Relaxed structures: Rb2PdF6

In Rb2PdF6, every Pd atom was replaced by Si or Ge. Each began in the structure of Rb2PdF6, and the atoms and the lattice relaxed within its symmetry.

Rb2PdF6 (Fm-3m), relaxed in LDA (SIESTA):
{"group": "Fm-3m", "cell": {"a": 8.194}, "sites": [["F", "24e", 0, 0, 0.2325], ["Pd", "4a", 0, 0, 0], ["Rb", "8c", 0.25, 0.25, 0.25]]}

Rb2SiF6 (Fm-3m), relaxed in r2SCAN (VASP):
{"group": "Fm-3m", "cell": {"a": 8.386}, "sites": [["F", "24e", 0, 0, 0.203], ["Rb", "8c", 0.25, 0.25, 0.25], ["Si", "4a", 0, 0, 0]]}

Rb2SiF6 (Fm-3m), relaxed in PBEsol (Quantum ESPRESSO):
{"group": "Fm-3m", "cell": {"a": 8.421}, "sites": [["F", "24e", 0, 0, 0.2028], ["Rb", "8c", 0.25, 0.25, 0.25], ["Si", "4a", 0, 0, 0]]}

Rb2SiF6 (Fm-3m), relaxed in LDA (SIESTA):
{"group": "Fm-3m", "cell": {"a": 8.047}, "sites": [["F", "24e", 0, 0, 0.2111], ["Rb", "8c", 0.25, 0.25, 0.25], ["Si", "4a", 0, 0, 0]]}

Rb2GeF6 (Fm-3m), relaxed in r2SCAN (VASP) (doubtful):
{"group": "Fm-3m", "cell": {"a": 8.493}, "sites": [["F", "24e", 0, 0, 0.2133], ["Ge", "4a", 0, 0, 0], ["Rb", "8c", 0.25, 0.25, 0.25]]}

Rb2GeF6 (Fm-3m), relaxed in PBEsol (Quantum ESPRESSO):
{"group": "Fm-3m", "cell": {"a": 8.533}, "sites": [["F", "24e", 0, 0, 0.213], ["Ge", "4a", 0, 0, 0], ["Rb", "8c", 0.25, 0.25, 0.25]]}

Rb2GeF6 (Fm-3m), relaxed in LDA (SIESTA):
{"group": "Fm-3m", "cell": {"a": 8.158}, "sites": [["F", "24e", 0, 0, 0.2226], ["Ge", "4a", 0, 0, 0], ["Rb", "8c", 0.25, 0.25, 0.25]]}

Rb2GeF6 (Fm-3m), held on the lattice of Rb2PdF6, relaxed in r2SCAN (VASP):
{"group": "Fm-3m", "cell": {"a": 8.516}, "sites": [["F", "24e", 0, 0, 0.2128], ["Ge", "4a", 0, 0, 0], ["Rb", "8c", 0.25, 0.25, 0.25]]}

Rb2GeF6 (Fm-3m), held on the lattice of Rb2PdF6, relaxed in PBEsol (Quantum ESPRESSO):
{"group": "Fm-3m", "cell": {"a": 8.559}, "sites": [["F", "24e", 0, 0, 0.2124], ["Ge", "4a", 0, 0, 0], ["Rb", "8c", 0.25, 0.25, 0.25]]}

Rb2GeF6 (Fm-3m), held on the lattice of Rb2PdF6, relaxed in LDA (SIESTA):
{"group": "Fm-3m", "cell": {"a": 8.191}, "sites": [["F", "24e", 0, 0, 0.2217], ["Ge", "4a", 0, 0, 0], ["Rb", "8c", 0.25, 0.25, 0.25]]}
